Relaxed structures: PdNi3GeSi3

Biaxial strain was applied to PdNi3GeSi3 in the (100) plane. Positive strain is tensile. Indices refer to the conventional cell of the ordered crystal (Pm). The atoms and the rest of the lattice relaxed, so that the only stress is the imposed one.

PdNi3GeSi3 (Pm), relaxed in SCAN (VASP):
{"group": "Pm", "cell": {"a": 5.263, "b": 3.383, "c": 5.75, "beta": 90.58}, "sites": [["Ge", "1a", 0.1634, 0, 0.422], ["Ni", "1a", 0.0104, 0, 0.8114], ["Ni", "1a", 0.5051, 0, 0.7013], ["Ni", "1b", 0.9953, 0.5, 0.1738], ["Pd", "1b", 0.506, 0.5, 0.3071], ["Si", "1a", 0.6967, 0, 0.0681], ["Si", "1b", 0.3115, 0.5, 0.9069], ["Si", "1b", 0.8116, 0.5, 0.6093]]}

PdNi3GeSi3 (Pm), -1% biaxial strain in the (100) plane, relaxed in r2SCAN (VASP):
{"group": "Pm", "cell": {"a": 5.345, "b": 3.345, "c": 5.751, "beta": 90.37}, "sites": [["Ge", "1a", 0.1636, 0, 0.4255], ["Ni", "1a", 0.0086, 0, 0.8139], ["Ni", "1a", 0.5065, 0, 0.7004], ["Ni", "1b", 0.992, 0.5, 0.1754], ["Pd", "1b", 0.5045, 0.5, 0.3099], ["Si", "1a", 0.6924, 0, 0.0642], ["Si", "1b", 0.3126, 0.5, 0.9109], ["Si", "1b", 0.8197, 0.5, 0.5998]]}

PdNi3GeSi3 (Pm), -1% biaxial strain in the (100) plane, relaxed in PBEsol (VASP):
{"group": "Pm", "cell": {"a": 5.336, "b": 3.345, "c": 5.7, "beta": 90.36}, "sites": [["Ge", "1a", 0.1634, 0, 0.4229], ["Ni", "1a", 0.0108, 0, 0.8155], ["Ni", "1a", 0.5081, 0, 0.6979], ["Ni", "1b", 0.9904, 0.5, 0.1739], ["Pd", "1b", 0.5029, 0.5, 0.3118], ["Si", "1a", 0.6918, 0, 0.0664], ["Si", "1b", 0.3135, 0.5, 0.9091], ["Si", "1b", 0.8191, 0.5, 0.6027]]}

PdNi3GeSi3 (Pm), +1% biaxial strain in the (100) plane, relaxed in r2SCAN (VASP):
{"group": "Pm", "cell": {"a": 5.256, "b": 3.412, "c": 5.867, "beta": 90.52}, "sites": [["Ge", "1a", 0.1635, 0, 0.4252], ["Ni", "1a", 0.0081, 0, 0.811], ["Ni", "1a", 0.5066, 0, 0.7028], ["Ni", "1b", 0.9943, 0.5, 0.1754], ["Pd", "1b", 0.5052, 0.5, 0.3071], ["Si", "1a", 0.6938, 0, 0.0656], ["Si", "1b", 0.3124, 0.5, 0.9096], ["Si", "1b", 0.816, 0.5, 0.6032]]}

PdNi3GeSi3 (Pm), +1% biaxial strain in the (100) plane, relaxed in PBEsol (VASP):
{"group": "Pm", "cell": {"a": 5.241, "b": 3.413, "c": 5.815, "beta": 90.53}, "sites": [["Ge", "1a", 0.1629, 0, 0.4224], ["Ni", "1a", 0.0103, 0, 0.8128], ["Ni", "1a", 0.508, 0, 0.6998], ["Ni", "1b", 0.9928, 0.5, 0.1736], ["Pd", "1b", 0.5037, 0.5, 0.3093], ["Si", "1a", 0.693, 0, 0.068], ["Si", "1b", 0.3137, 0.5, 0.9076], ["Si", "1b", 0.8156, 0.5, 0.6065]]}

PdNi3GeSi3 (Pm), +2% biaxial strain in the (100) plane, relaxed in r2SCAN (VASP):
{"group": "Pm", "cell": {"a": 5.213, "b": 3.446, "c": 5.925, "beta": 90.61}, "sites": [["Ge", "1a", 0.1636, 0, 0.4251], ["Ni", "1a", 0.0079, 0, 0.8094], ["Ni", "1a", 0.5066, 0, 0.7043], ["Ni", "1b", 0.9954, 0.5, 0.1754], ["Pd", "1b", 0.5057, 0.5, 0.3054], ["Si", "1a", 0.695, 0, 0.0663], ["Si", "1b", 0.3121, 0.5, 0.909], ["Si", "1b", 0.8137, 0.5, 0.6051]]}

PdNi3GeSi3 (Pm), +2% biaxial strain in the (100) plane, relaxed in PBEsol (VASP):
{"group": "Pm", "cell": {"a": 5.195, "b": 3.447, "c": 5.872, "beta": 90.63}, "sites": [["Ge", "1a", 0.1627, 0, 0.422], ["Ni", "1a", 0.0101, 0, 0.8112], ["Ni", "1a", 0.5079, 0, 0.7012], ["Ni", "1b", 0.994, 0.5, 0.1733], ["Pd", "1b", 0.5043, 0.5, 0.3079], ["Si", "1a", 0.6941, 0, 0.0688], ["Si", "1b", 0.3135, 0.5, 0.9069], ["Si", "1b", 0.8135, 0.5, 0.6087]]}

PdNi3GeSi3 (Pm), +2% biaxial strain in the (100) plane, relaxed in SCAN (VASP):
{"group": "Pm", "cell": {"a": 5.17, "b": 3.45, "c": 5.865, "beta": 90.87}, "sites": [["Ge", "1a", 0.1627, 0, 0.4206], ["Ni", "1a", 0.0106, 0, 0.8077], ["Ni", "1a", 0.5052, 0, 0.7056], ["Ni", "1b", 0.9976, 0.5, 0.1714], ["Pd", "1b", 0.5071, 0.5, 0.3045], ["Si", "1a", 0.6994, 0, 0.0702], ["Si", "1b", 0.3113, 0.5, 0.9052], ["Si", "1b", 0.8061, 0.5, 0.6147]]}

PdNi3GeSi3 (Pm), +2% biaxial strain in the (100) plane, other dimensions held, relaxed in r2SCAN (VASP):
{"group": "Pm", "cell": {"a": 5.299, "b": 3.446, "c": 5.925, "beta": 90.45}, "sites": [["Ge", "1a", 0.1655, 0, 0.4255], ["Ni", "1a", 0.0064, 0, 0.8093], ["Ni", "1a", 0.5056, 0, 0.7049], ["Ni", "1b", 0.9955, 0.5, 0.1761], ["Pd", "1b", 0.5067, 0.5, 0.3056], ["Si", "1a", 0.6955, 0, 0.0659], ["Si", "1b", 0.3106, 0.5, 0.9099], ["Si", "1b", 0.8143, 0.5, 0.6029]]}

PdNi3GeSi3 (Pm), +2% biaxial strain in the (100) plane, other dimensions held, relaxed in PBEsol (VASP):
{"group": "Pm", "cell": {"a": 5.286, "b": 3.447, "c": 5.872, "beta": 90.45}, "sites": [["Ge", "1a", 0.1649, 0, 0.4224], ["Ni", "1a", 0.0087, 0, 0.8111], ["Ni", "1a", 0.5071, 0, 0.7019], ["Ni", "1b", 0.9939, 0.5, 0.1741], ["Pd", "1b", 0.5051, 0.5, 0.308], ["Si", "1a", 0.6947, 0, 0.0683], ["Si", "1b", 0.3119, 0.5, 0.9079], ["Si", "1b", 0.8137, 0.5, 0.6063]]}
